Relaxed structures: LuTaO4

In LuTaO4, every Lu atom was replaced by Al or Y. Each began in the structure of LuTaO4, and the atoms and the lattice relaxed within its symmetry.

LuTaO4 (Cmc21), relaxed in optPBE-vdW (VASP):
{"group": "Cmc2_1", "cell": {"a": 3.847, "b": 15.471, "c": 5.408}, "sites": [["Lu", "4a", 0, 0.1988, 0.4684], ["O", "4a", 0, 0.1014, 0.101], ["O", "4a", 0, 0.2977, 0.7593], ["O", "4a", 0, 0.3325, 0.2567], ["O", "4a", 0, 0.4798, 0.8653], ["Ta", "4a", 0, 0.4145, 0.5354]]}

AlTaO4 (Cmc21), unstable to distortion according to a learned potential, relaxed in r2SCAN (VASP):
{"group": "Cmc2_1", "cell": {"a": 3.605, "b": 16.028, "c": 4.935}, "sites": [["Al", "4a", 0, 0.242, 0.1798], ["O", "4a", 0, 0.1273, 0.2905], ["O", "4a", 0, 0.2634, 0.8063], ["O", "4a", 0, 0.3522, 0.2415], ["O", "4a", 0, 0.4884, 0.5842], ["Ta", "4a", 0, 0.4114, 0.9116]]}

YTaO4 (Cmc21), unstable to distortion according to a learned potential, relaxed in PBEsol (VASP):
{"group": "Cmc2_1", "cell": {"a": 3.845, "b": 15.138, "c": 5.385}, "sites": [["O", "4a", 0, 0.0995, 0.0928], ["O", "4a", 0, 0.2987, 0.7573], ["O", "4a", 0, 0.3322, 0.2576], ["O", "4a", 0, 0.4768, 0.8699], ["Ta", "4a", 0, 0.4142, 0.5359], ["Y", "4a", 0, 0.1938, 0.4726]]}

YTaO4 (Cmc21), unstable to distortion according to a learned potential, relaxed in optPBE-vdW (VASP):
{"group": "Cmc2_1", "cell": {"a": 3.881, "b": 15.269, "c": 5.457}, "sites": [["O", "4a", 0, 0.0984, 0.4091], ["O", "4a", 0, 0.2984, 0.7441], ["O", "4a", 0, 0.3338, 0.2426], ["O", "4a", 0, 0.4757, 0.627], ["Ta", "4a", 0, 0.4149, 0.965], ["Y", "4a", 0, 0.1925, 0.0261]]}
